Hexagonal LaCeRu2Sn2 from first principles

This crystal was modelled from LaCuSn (P63/mmc) by making a 2 + 2 superlattice of La and Ce (0001) planes, then replacing Cu by Ru.

The DFT code relaxed the cell in PBEsol, with the DFT code's soft PAW datasets, plane waves to 420 eV, Gaussian smearing of 0.1 eV. That geometry also served for r2SCAN. A copy was also relaxed with the machine-learned potential PET-OMat-S.

Computing times, on virtual CPUs of a shared Intel Xeon (Granite Rapids) server
Method | k-points | One run
PBEsol | 8×8×2 | 79 s on 2 CPUs
r2SCAN | 8×8×2 | 2.9 min on 1 CPU
PET-OMat-S | n/a | under 1 s on 1 CPU
One run is the wall time to compute the 12-atom cell from scratch, at fixed geometry with those k-points, plus any analysis of its bands, orbitals and charges, which differs between methods.

A machine-learned potential finds that this structure, once disturbed, distorts and gains at least 169 meV per atom. The density of states is a broadened average over interpolated bands, and can be 20% or more from the value at the Fermi level itself.

Hexagonal, P-6m2 (No. 187), with a = 4.694 Å, c = 13.732 Å
Ru 1c (1/3, 2/3, 0), 1d (1/3, 2/3, 1/2), 2i (2/3, 1/3, 0.2256)
Sn 1e (2/3, 1/3, 0), 1f (2/3, 1/3, 1/2), 2h (1/3, 2/3, 0.2312)
Ce 2g (0, 0, 0.1151)
La 2g (0, 0, 0.3666)

At 0 K, PET-OMat-S finds it unstable against strain.

Property | Method and value
Formation energy (eV/atom) | PBEsol gives −0.387, PET-OMat-S gives −0.385
Volume per atom (Å³) | PBEsol gives 21.84, PET-OMat-S gives 23.11
Density of states within 0.4 eV of E_F (states/eV per atom) | PBEsol gives 1.17, r2SCAN gives 0.99

It has no band gap in PBEsol, and the states at the Fermi level are mainly Ru d and Ce f.